Relaxed structures: Ir2CuZn5

In Ir2CuZn5, one Zn atom in 20 (next to 2 Cu, 4 Ir and 6 Zn) was replaced by Ag, Cd or In. All runs used one cell of 32 atoms, in which the atoms and the lattice relaxed.

Ir2CuZn5 (I4/mmm), relaxed in HSE06:
{"group": "I4/mmm", "cell": {"a": 5.382, "c": 7.485}, "sites": [["Cu", "2a", 0, 0, 0], ["Ir", "4c", 0, 0.5, 0], ["Zn", "2b", 0, 0, 0.5], ["Zn", "8f", 0.25, 0.25, 0.25]]}

Ag substituting for Zn (next to 2 Cu, 4 Ir and 6 Zn) in Ir2CuZn5 (I4/mmm), 1 in 20, relaxed in r2SCAN:
{"group": "C2/m", "cell": {"a": 16.741, "b": 7.586, "c": 7.564, "beta": 116.78}, "sites": [["Ag", "2a", 0, 0, 0], ["Cu", "4i", 0.1251, 0.5, 0.8716], ["Cu", "4i", 0.1269, 0, 0.3752], ["Ir", "8j", 0.1244, 0.2496, 0.6243], ["Ir", "8j", 0.1292, 0.2614, 0.1298], ["Zn", "2b", 0, 0.5, 0], ["Zn", "2c", 0, 0, 0.5], ["Zn", "2d", 0, 0.5, 0.5], ["Zn", "4e", 0.25, 0.25, 0], ["Zn", "4f", 0.25, 0.25, 0.5], ["Zn", "4i", 0.1252, 0, 0.8786], ["Zn", "4i", 0.1255, 0.5, 0.3791], ["Zn", "4i", 0.2463, 0, 0.7462], ["Zn", "4i", 0.2489, 0, 0.2487], ["Zn", "8j", 0, 0.2515, 0.7518]]}

Ag substituting for Zn (next to 2 Cu, 4 Ir and 6 Zn) in Ir2CuZn5 (I4/mmm), 1 in 20, relaxed in PBEsol:
{"group": "C2/m", "cell": {"a": 16.678, "b": 7.552, "c": 7.531, "beta": 116.76}, "sites": [["Ag", "2a", 0, 0, 0], ["Cu", "4i", 0.1251, 0.5, 0.8718], ["Cu", "4i", 0.1268, 0, 0.3751], ["Ir", "8j", 0.1245, 0.2495, 0.6244], ["Ir", "8j", 0.129, 0.2608, 0.1295], ["Zn", "2b", 0, 0.5, 0], ["Zn", "2c", 0, 0, 0.5], ["Zn", "2d", 0, 0.5, 0.5], ["Zn", "4e", 0.25, 0.25, 0], ["Zn", "4f", 0.25, 0.25, 0.5], ["Zn", "4i", 0.1251, 0, 0.8785], ["Zn", "4i", 0.1254, 0.5, 0.379], ["Zn", "4i", 0.2464, 0, 0.7464], ["Zn", "4i", 0.249, 0, 0.2488], ["Zn", "8j", 0, 0.2513, 0.2482]]}

Ag substituting for Zn (next to 2 Cu, 4 Ir and 6 Zn) in Ir2CuZn5 (I4/mmm), 1 in 20, relaxed in HSE06:
{"group": "C2/m", "cell": {"a": 16.836, "b": 7.628, "c": 7.623, "beta": 116.83}, "sites": [["Ag", "2a", 0, 0, 0], ["Cu", "4i", 0.1251, 0.5, 0.8717], ["Cu", "4i", 0.1265, 0, 0.3746], ["Ir", "8j", 0.1245, 0.2496, 0.6242], ["Ir", "8j", 0.1294, 0.2618, 0.1299], ["Zn", "2b", 0, 0.5, 0], ["Zn", "2c", 0, 0, 0.5], ["Zn", "2d", 0, 0.5, 0.5], ["Zn", "4e", 0.25, 0.25, 0], ["Zn", "4f", 0.25, 0.25, 0.5], ["Zn", "4i", 0.1248, 0, 0.8788], ["Zn", "4i", 0.1254, 0.5, 0.3788], ["Zn", "4i", 0.2462, 0, 0.7461], ["Zn", "4i", 0.2488, 0, 0.2487], ["Zn", "8j", 0, 0.2508, 0.2478]]}

Cd substituting for Zn (next to 2 Cu, 4 Ir and 6 Zn) in Ir2CuZn5 (I4/mmm), 1 in 20, relaxed in r2SCAN:
{"group": "C2/m", "cell": {"a": 16.785, "b": 7.603, "c": 7.575, "beta": 116.78}, "sites": [["Cd", "2c", 0, 0, 0.5], ["Cu", "4i", 0.1256, 0.5, 0.8788], ["Cu", "4i", 0.1273, 0, 0.3763], ["Ir", "8j", 0.1253, 0.2501, 0.126], ["Ir", "8j", 0.1285, 0.2597, 0.6284], ["Zn", "2a", 0, 0, 0], ["Zn", "2b", 0, 0.5, 0], ["Zn", "2d", 0, 0.5, 0.5], ["Zn", "4e", 0.25, 0.25, 0], ["Zn", "4f", 0.25, 0.25, 0.5], ["Zn", "4i", 0.1256, 0.5, 0.3728], ["Zn", "4i", 0.1268, 0, 0.8787], ["Zn", "4i", 0.2477, 0, 0.2481], ["Zn", "4i", 0.2486, 0, 0.7487], ["Zn", "8j", 0.0004, 0.255, 0.7531]]}

Cd substituting for Zn (next to 2 Cu, 4 Ir and 6 Zn) in Ir2CuZn5 (I4/mmm), 1 in 20, relaxed in PBEsol:
{"group": "C2/m", "cell": {"a": 16.733, "b": 7.568, "c": 7.535, "beta": 116.73}, "sites": [["Cd", "2c", 0, 0, 0.5], ["Cu", "4i", 0.1256, 0.5, 0.879], ["Cu", "4i", 0.1273, 0, 0.3766], ["Ir", "8j", 0.1252, 0.2499, 0.1258], ["Ir", "8j", 0.1283, 0.2595, 0.6282], ["Zn", "2a", 0, 0, 0], ["Zn", "2b", 0, 0.5, 0], ["Zn", "2d", 0, 0.5, 0.5], ["Zn", "4e", 0.25, 0.25, 0], ["Zn", "4f", 0.25, 0.25, 0.5], ["Zn", "4i", 0.1257, 0.5, 0.3727], ["Zn", "4i", 0.1268, 0, 0.8782], ["Zn", "4i", 0.2477, 0, 0.2481], ["Zn", "4i", 0.2488, 0, 0.7489], ["Zn", "8j", 0.0004, 0.2549, 0.7527]]}

Cd substituting for Zn (next to 2 Cu, 4 Ir and 6 Zn) in Ir2CuZn5 (I4/mmm), 1 in 20, relaxed in HSE06:
{"group": "C2/m", "cell": {"a": 16.877, "b": 7.654, "c": 7.629, "beta": 116.83}, "sites": [["Cd", "2c", 0, 0, 0.5], ["Cu", "4i", 0.1255, 0.5, 0.8786], ["Cu", "4i", 0.1269, 0, 0.3761], ["Ir", "8j", 0.1254, 0.2501, 0.1262], ["Ir", "8j", 0.1285, 0.2596, 0.6284], ["Zn", "2a", 0, 0, 0], ["Zn", "2b", 0, 0.5, 0], ["Zn", "2d", 0, 0.5, 0.5], ["Zn", "4e", 0.25, 0.25, 0], ["Zn", "4f", 0.25, 0.25, 0.5], ["Zn", "4i", 0.1255, 0.5, 0.373], ["Zn", "4i", 0.1264, 0, 0.8783], ["Zn", "4i", 0.2478, 0, 0.2482], ["Zn", "4i", 0.2486, 0, 0.7486], ["Zn", "8j", 0.0004, 0.2544, 0.753]]}

In substituting for Zn (next to 2 Cu, 4 Ir and 6 Zn) in Ir2CuZn5 (I4/mmm), 1 in 20, relaxed in r2SCAN:
{"group": "C2/m", "cell": {"a": 16.798, "b": 7.601, "c": 7.601, "beta": 116.79}, "sites": [["Cu", "4i", 0.1259, 0.5, 0.8781], ["Cu", "4i", 0.1272, 0, 0.374], ["In", "2c", 0, 0, 0.5], ["Ir", "8j", 0.1259, 0.2509, 0.1265], ["Ir", "8j", 0.1275, 0.2573, 0.6278], ["Zn", "2a", 0, 0, 0], ["Zn", "2b", 0, 0.5, 0], ["Zn", "2d", 0, 0.5, 0.5], ["Zn", "4e", 0.25, 0.25, 0], ["Zn", "4f", 0.25, 0.25, 0.5], ["Zn", "4i", 0.1257, 0.5, 0.3739], ["Zn", "4i", 0.1276, 0, 0.8835], ["Zn", "4i", 0.2485, 0, 0.2497], ["Zn", "4i", 0.2487, 0, 0.7486], ["Zn", "8j", 0.0006, 0.2569, 0.7565]]}

In substituting for Zn (next to 2 Cu, 4 Ir and 6 Zn) in Ir2CuZn5 (I4/mmm), 1 in 20, relaxed in PBEsol:
{"group": "C2/m", "cell": {"a": 16.75, "b": 7.566, "c": 7.559, "beta": 116.71}, "sites": [["Cu", "4i", 0.126, 0.5, 0.8783], ["Cu", "4i", 0.1272, 0, 0.3743], ["In", "2c", 0, 0, 0.5], ["Ir", "8j", 0.1257, 0.2508, 0.1264], ["Ir", "8j", 0.1274, 0.2572, 0.6277], ["Zn", "2a", 0, 0, 0], ["Zn", "2b", 0, 0.5, 0], ["Zn", "2d", 0, 0.5, 0.5], ["Zn", "4e", 0.25, 0.25, 0], ["Zn", "4f", 0.25, 0.25, 0.5], ["Zn", "4i", 0.1257, 0.5, 0.374], ["Zn", "4i", 0.1277, 0, 0.8831], ["Zn", "4i", 0.2485, 0, 0.2496], ["Zn", "4i", 0.2488, 0, 0.7487], ["Zn", "8j", 0.0005, 0.257, 0.7562]]}

In substituting for Zn (next to 2 Cu, 4 Ir and 6 Zn) in Ir2CuZn5 (I4/mmm), 1 in 20, relaxed in r2SCAN+SOC:
{"group": "C2/m", "cell": {"a": 16.787, "b": 7.61, "c": 7.608, "beta": 116.83}, "sites": [["Cu", "4i", 0.1259, 0.5, 0.8781], ["Cu", "4i", 0.1272, 0, 0.3739], ["In", "2c", 0, 0, 0.5], ["Ir", "8j", 0.1259, 0.251, 0.1267], ["Ir", "8j", 0.1276, 0.2574, 0.6278], ["Zn", "2a", 0, 0, 0], ["Zn", "2b", 0, 0.5, 0], ["Zn", "2d", 0, 0.5, 0.5], ["Zn", "4e", 0.25, 0.25, 0], ["Zn", "4f", 0.25, 0.25, 0.5], ["Zn", "4i", 0.1256, 0.5, 0.3739], ["Zn", "4i", 0.1277, 0, 0.8836], ["Zn", "4i", 0.2485, 0, 0.2496], ["Zn", "4i", 0.2487, 0, 0.7486], ["Zn", "8j", 0.0006, 0.2569, 0.7564]]}

In substituting for Zn (next to 2 Cu, 4 Ir and 6 Zn) in Ir2CuZn5 (I4/mmm), 1 in 20, relaxed in HSE06:
{"group": "C2/m", "cell": {"a": 16.881, "b": 7.651, "c": 7.661, "beta": 116.87}, "sites": [["Cu", "4i", 0.1257, 0, 0.3778], ["Cu", "4i", 0.1268, 0.5, 0.8738], ["In", "2b", 0, 0.5, 0], ["Ir", "8j", 0.126, 0.2492, 0.6265], ["Ir", "8j", 0.1272, 0.2432, 0.1274], ["Zn", "2a", 0, 0, 0], ["Zn", "2c", 0, 0, 0.5], ["Zn", "2d", 0, 0.5, 0.5], ["Zn", "4e", 0.25, 0.25, 0], ["Zn", "4f", 0.25, 0.25, 0.5], ["Zn", "4i", 0.1255, 0, 0.8739], ["Zn", "4i", 0.1272, 0.5, 0.383], ["Zn", "4i", 0.2487, 0.5, 0.2486], ["Zn", "4i", 0.2488, 0.5, 0.7499], ["Zn", "8j", 0.0005, 0.2441, 0.2566]]}
